NaZnCO3F (P-6m2)

This crystal was modelled from KCdCO3F (P-6m2) by replacing Cd by Zn, then replacing K by Na.

How was it computed?
Structure relaxed by r2SCAN in the program VASP. Also run on that structure: G0W0@PBE (VASP). Relaxed separately: LDA (VASP).

Computing times, on virtual CPUs of a shared server
Method | k-points | One run
r2SCAN (VASP) | 6×6×6 | not given
LDA (VASP) | 6×6×6 | not given
TPSS (Quantum ESPRESSO) | 6×6×6 | 5.2 min on 2 CPUs
HSE06@PBE (GPAW) | 3×3×3 | not given
G0W0@PBE (VASP) | 3×3×3 | not given
One run is the wall time to compute the 7-atom cell from scratch, at fixed geometry with those k-points, plus any analysis of its bands, orbitals and charges, which differs between methods.

A machine-learned potential finds that this structure, once disturbed, distorts and gains at least 98 meV per atom. The G0W0@PBE gap is rough, as its k-mesh is coarse. The formation energy's elemental references include diamond-cubic C.

Where are the atoms?
The crystal is hexagonal (P-6m2). Its primitive cell in POSCAR format:
NaZnCO3F
1.0
4.8748 0 0
-2.4374 4.2217 0
0 0 3.8042
C O F Na Zn
1 3 1 1 1
Direct
0.3333 0.6667 0.5
0.1812 0.3623 0.5
0.1812 0.8188 0.5
0.6377 0.8188 0.5
0.6667 0.3333 0
0 0 0
0.6667 0.3333 0.5

Na has 6 O at 2.44 Å; C has 3 O at 1.28 Å.

What does the calculation predict?
Band gap (eV): r2SCAN gives 2.80, G0W0@PBE gives 4.54, LDA gives 2.09
Formation energy (eV/atom): r2SCAN gives −1.887, LDA gives −1.946
Volume per atom (Å³): r2SCAN gives 11.18, LDA gives 10.73
Harmonic-mean electron mass (m_e): r2SCAN gives 0.445, LDA gives 0.426
Long-wavelength refractive index: LDA gives 1.68
Highest TO phonon at Γ (cm⁻¹): LDA gives 1514

In r2SCAN the gap is nearly direct; the valence edge is mainly O p; the conduction edge is mainly Zn s.

What is known of its stability?
At 0 K, LDA finds it unstable, with imaginary vibration at the zone centre (down to 316i cm⁻¹).